Relaxed structures: GeSiO4

Biaxial strain was applied to GeSiO4 in the (100) plane. Positive strain is tensile. Indices refer to the conventional cell of the ordered crystal (P21212). The atoms and the rest of the lattice relaxed, so that the only stress is the imposed one.

GeSiO4 (P21212), relaxed in PBEsol (VASP):
{"group": "P2_12_12", "cell": {"a": 4.198, "b": 4.645, "c": 5.205}, "sites": [["Ge", "2b", 0, 0.5, 0.9032], ["O", "4c", 0.2263, 0.1629, 0.8546], ["O", "4c", 0.2387, 0.6771, 0.6259], ["Si", "2a", 0, 0, 0.592]]}

GeSiO4 (P21212), -1.2% biaxial strain in the (100) plane, relaxed in PBEsol (VASP):
{"group": "P2_12_12", "cell": {"a": 4.237, "b": 4.589, "c": 5.142}, "sites": [["Ge", "2b", 0, 0.5, 0.906], ["O", "4c", 0.2256, 0.1629, 0.8539], ["O", "4c", 0.2385, 0.6774, 0.627], ["Si", "2a", 0, 0, 0.5898]]}

GeSiO4 (P21212), +1.2% biaxial strain in the (100) plane, relaxed in PBEsol (VASP):
{"group": "P2_12_12", "cell": {"a": 4.16, "b": 4.701, "c": 5.267}, "sites": [["Ge", "2b", 0, 0.5, 0.9006], ["O", "4c", 0.2269, 0.163, 0.8553], ["O", "4c", 0.2389, 0.6768, 0.6248], ["Si", "2a", 0, 0, 0.594]]}

GeSiO4 (P21212), +2.4% biaxial strain in the (100) plane, relaxed in PBEsol (VASP):
{"group": "P2_12_12", "cell": {"a": 4.122, "b": 4.757, "c": 5.33}, "sites": [["Ge", "2b", 0, 0.5, 0.8983], ["O", "4c", 0.2272, 0.163, 0.856], ["O", "4c", 0.239, 0.6764, 0.6238], ["Si", "2a", 0, 0, 0.5958]]}

GeSiO4 (P21212), +2.4% biaxial strain in the (100) plane, other dimensions held, relaxed in PBEsol (VASP):
{"group": "P2_12_12", "cell": {"a": 4.198, "b": 4.757, "c": 5.33}, "sites": [["Ge", "2b", 0, 0.5, 0.8996], ["O", "4c", 0.2254, 0.1633, 0.856], ["O", "4c", 0.2375, 0.6768, 0.6239], ["Si", "2a", 0, 0, 0.5948]]}
